Relaxed structures: CoPd3Ni4

In CoPd3Ni4, one Co atom in 4 was replaced by Fe or Zn. All runs used one cell of 32 atoms, in which the atoms and the lattice relaxed.

CoPd3Ni4 (C2/m), spin-polarized, relaxed in r2SCAN:
{"group": "C2/m", "cell": {"a": 5.298, "b": 5.301, "c": 7.539, "beta": 110.55}, "sites": [["Co", "2a", 0, 0, 0], ["Ni", "8j", 0.1298, 0.25, 0.7595], ["Pd", "2b", 0, 0.5, 0], ["Pd", "4i", 0.2492, 0.5, 0.4984]]}

CoPd3Ni4 (C2/m), spin-polarized, relaxed in PBEsol:
{"group": "C2/m", "cell": {"a": 5.209, "b": 5.21, "c": 7.594, "beta": 110.04}, "sites": [["Co", "2a", 0, 0, 0], ["Ni", "8j", 0.1297, 0.25, 0.7593], ["Pd", "2b", 0, 0.5, 0], ["Pd", "4i", 0.2491, 0.5, 0.4982]]}

Fe substituting for Co in CoPd3Ni4 (C2/m), 1 in 4, spin-polarized, relaxed in r2SCAN:
{"group": "C2/m", "cell": {"a": 10.585, "b": 10.59, "c": 7.567, "beta": 110.5}, "sites": [["Co", "2b", 0, 0.5, 0], ["Co", "4e", 0.25, 0.25, 0], ["Fe", "2a", 0, 0, 0], ["Ni", "8j", 0.0651, 0.1252, 0.7586], ["Ni", "8j", 0.0653, 0.3749, 0.7595], ["Ni", "8j", 0.1855, 0.3748, 0.2406], ["Ni", "8j", 0.1859, 0.125, 0.2414], ["Pd", "4g", 0, 0.2499, 0], ["Pd", "4i", 0.1251, 0.5, 0.5007], ["Pd", "4i", 0.1255, 0, 0.5017], ["Pd", "4i", 0.25, 0, 0.9998], ["Pd", "8j", 0.1241, 0.2501, 0.4964]]}

Fe substituting for Co in CoPd3Ni4 (C2/m), 1 in 4, spin-polarized, relaxed in PBEsol:
{"group": "C2/m", "cell": {"a": 10.433, "b": 10.436, "c": 7.592, "beta": 110.12}, "sites": [["Co", "2b", 0, 0.5, 0], ["Co", "4e", 0.25, 0.25, 0], ["Fe", "2a", 0, 0, 0], ["Ni", "8j", 0.0651, 0.3749, 0.7591], ["Ni", "8j", 0.0652, 0.1253, 0.7593], ["Ni", "8j", 0.1855, 0.3748, 0.2412], ["Ni", "8j", 0.1855, 0.1252, 0.2405], ["Pd", "4g", 0, 0.2509, 0], ["Pd", "4i", 0.1253, 0, 0.5012], ["Pd", "4i", 0.1254, 0.5, 0.5015], ["Pd", "4i", 0.2492, 0.5, 0.0003], ["Pd", "8j", 0.1243, 0.25, 0.4971]]}

Zn substituting for Co in CoPd3Ni4 (C2/m), 1 in 4, spin-polarized, relaxed in r2SCAN:
{"group": "C2/m", "cell": {"a": 10.586, "b": 10.573, "c": 7.591, "beta": 110.44}, "sites": [["Co", "2b", 0, 0.5, 0], ["Co", "4e", 0.25, 0.25, 0], ["Ni", "8j", 0.0655, 0.3751, 0.7593], ["Ni", "8j", 0.0666, 0.1277, 0.7558], ["Ni", "8j", 0.1857, 0.3747, 0.2417], ["Ni", "8j", 0.1888, 0.127, 0.2433], ["Pd", "4g", 0, 0.2497, 0], ["Pd", "4i", 0.1248, 0.5, 0.5001], ["Pd", "4i", 0.1249, 0, 0.4989], ["Pd", "4i", 0.2495, 0, 0.9988], ["Pd", "8j", 0.1237, 0.2502, 0.4948], ["Zn", "2a", 0, 0, 0]]}

Zn substituting for Co in CoPd3Ni4 (C2/m), 1 in 4, spin-polarized, relaxed in PBEsol:
{"group": "C2/m", "cell": {"a": 10.432, "b": 10.432, "c": 7.615, "beta": 110.06}, "sites": [["Co", "2b", 0, 0.5, 0], ["Co", "4e", 0.25, 0.25, 0], ["Ni", "8j", 0.0651, 0.3751, 0.759], ["Ni", "8j", 0.0668, 0.1276, 0.7561], ["Ni", "8j", 0.1856, 0.3749, 0.242], ["Ni", "8j", 0.1886, 0.1273, 0.2429], ["Pd", "4g", 0, 0.2511, 0], ["Pd", "4i", 0.1249, 0, 0.499], ["Pd", "4i", 0.1252, 0.5, 0.5013], ["Pd", "4i", 0.249, 0.5, 0.0008], ["Pd", "8j", 0.124, 0.2501, 0.496], ["Zn", "2a", 0, 0, 0]]}
